Relaxed structures: Mn2Fe9Pt

In Mn2Fe9Pt, one Mn atom in 6 was replaced by Li or Cu. All runs used one cell of 36 atoms, in which the atoms and the lattice relaxed.

Mn2Fe9Pt (P2/m), spin-polarized, relaxed in PBEsol:
{"group": "P2/m", "cell": {"a": 6.353, "b": 2.795, "c": 8.041, "beta": 108.44}, "sites": [["Fe", "1h", 0.5, 0.5, 0.5], ["Fe", "2m", 0.1455, 0, 0.9074], ["Fe", "2m", 0.166, 0, 0.4182], ["Fe", "2m", 0.4923, 0, 0.7338], ["Fe", "2n", 0.1751, 0.5, 0.1694], ["Mn", "2n", 0.1597, 0.5, 0.6615], ["Pt", "1e", 0.5, 0.5, 0]]}

Li substituting for Mn in Mn2Fe9Pt (P2/m), 1 in 6, spin-polarized, relaxed in PBEsol:
36
Lattice="-6.3605 0 -0.0117 2.6104 0 -7.5993 0 -8.4258 0" pbc="T T T"
Pt -0.555 -7.021 -7.573
Pt -0.564 -4.214 -7.593
Pt -0.564 -1.403 -7.593
Fe 1.469 -5.601 -6.917
Fe 1.451 -2.809 -6.905
Fe 1.469 -0.016 -6.917
Fe -3.086 -7.021 -6.312
Fe -3.081 -4.208 -6.323
Fe -3.081 -1.41 -6.323
Fe -1.241 -5.596 -5.571
Fe -1.224 -2.809 -5.577
Fe -1.241 -0.021 -5.571
Li 0.688 -7.021 -5.073
Mn 0.711 -4.203 -5.032
Mn 0.711 -1.414 -5.032
Fe -3.785 -5.602 -4.43
Fe -3.785 -2.809 -4.433
Fe -3.785 -0.015 -4.43
Fe -1.878 -7.021 -3.808
Fe -1.875 -4.208 -3.796
Fe -1.875 -1.409 -3.796
Fe 0.027 -5.606 -3.175
Fe 0.033 -2.809 -3.182
Fe 0.027 -0.011 -3.175
Mn -4.468 -7.021 -2.602
Mn -4.463 -4.215 -2.588
Mn -4.463 -1.402 -2.588
Fe -2.539 -8.423 -2.019
Fe -2.539 -5.62 -2.019
Fe -2.54 -2.809 -2.02
Fe -0.661 -7.021 -1.297
Fe -0.663 -4.207 -1.291
Fe -0.663 -1.411 -1.291
Fe -5.185 -8.424 -0.714
Fe -5.185 -5.619 -0.714
Fe -5.182 -2.809 -0.714

Cu substituting for Mn in Mn2Fe9Pt (P2/m), 1 in 6, spin-polarized, relaxed in PBEsol:
36
Lattice="-6.3661 0 -0.0167 2.6067 0 -7.6125 0 -8.4189 0" pbc="T T T"
Pt -0.573 -7.016 -7.607
Pt -0.576 -4.204 -7.618
Pt -0.576 -1.408 -7.618
Fe 1.454 -5.599 -6.935
Fe 1.442 -2.806 -6.914
Fe 1.454 -0.014 -6.935
Fe -3.099 -7.016 -6.329
Fe -3.093 -4.203 -6.339
Fe -3.093 -1.41 -6.339
Fe -1.249 -5.594 -5.595
Fe -1.224 -2.806 -5.595
Fe -1.249 -0.019 -5.595
Cu 0.7 -7.016 -5.049
Mn 0.706 -4.211 -5.043
Mn 0.706 -1.401 -5.043
Fe -3.776 -5.59 -4.437
Fe -3.796 -2.806 -4.444
Fe -3.776 -0.022 -4.437
Fe -1.873 -7.016 -3.817
Fe -1.874 -4.201 -3.81
Fe -1.874 -1.411 -3.81
Fe 0.023 -5.593 -3.166
Fe 0.034 -2.806 -3.19
Fe 0.023 -0.019 -3.166
Mn -4.471 -7.016 -2.609
Mn -4.464 -4.204 -2.593
Mn -4.464 -1.408 -2.593
Fe -2.539 -5.611 -2.027
Fe -2.538 -2.806 -2.03
Fe -2.539 -0.001 -2.027
Fe -0.667 -7.016 -1.296
Fe -0.668 -4.199 -1.291
Fe -0.668 -1.414 -1.291
Fe -5.196 -5.61 -0.718
Fe -5.194 -2.806 -0.717
Fe -5.196 -0.002 -0.718

Cu substituting for Mn in Mn2Fe9Pt (P2/m), 1 in 6, spin-polarized, relaxed in r2SCAN (doubtful):
36
Lattice="-6.5916 0 0.0056 2.7262 0 -7.8095 0 -8.7528 0" pbc="T T T"
Pt -0.557 -7.294 -7.801
Pt -0.561 -4.383 -7.795
Pt -0.561 -1.452 -7.795
Fe 1.507 -2.918 -7.164
Fe 1.507 -8.723 -7.15
Fe 1.507 -5.865 -7.15
Fe -3.193 -7.294 -6.523
Fe -3.229 -4.386 -6.497
Fe -3.229 -1.449 -6.497
Fe -1.308 -8.731 -5.773
Fe -1.308 -5.857 -5.773
Fe -1.318 -2.918 -5.784
Cu 0.718 -7.294 -5.147
Mn 0.738 -4.358 -5.138
Mn 0.738 -1.478 -5.138
Fe -3.83 -8.746 -4.632
Fe -3.83 -5.842 -4.632
Fe -3.799 -2.918 -4.622
Fe -1.983 -7.294 -3.895
Fe -1.937 -4.383 -3.904
Fe -1.937 -1.452 -3.904
Fe -0.063 -5.834 -3.208
Fe -0.071 -2.918 -3.183
Fe -0.063 -0.001 -3.208
Mn -4.608 -4.378 -2.668
Mn -4.608 -1.457 -2.668
Mn -4.598 -7.294 -2.64
Fe -2.549 -5.829 -2.015
Fe -2.558 -2.918 -2.017
Fe -2.549 -0.006 -2.015
Fe -0.626 -7.294 -1.318
Fe -0.632 -4.38 -1.305
Fe -0.632 -1.456 -1.305
Fe -5.354 -5.828 -0.64
Fe -5.354 -2.918 -0.639
Fe -5.354 -0.007 -0.64
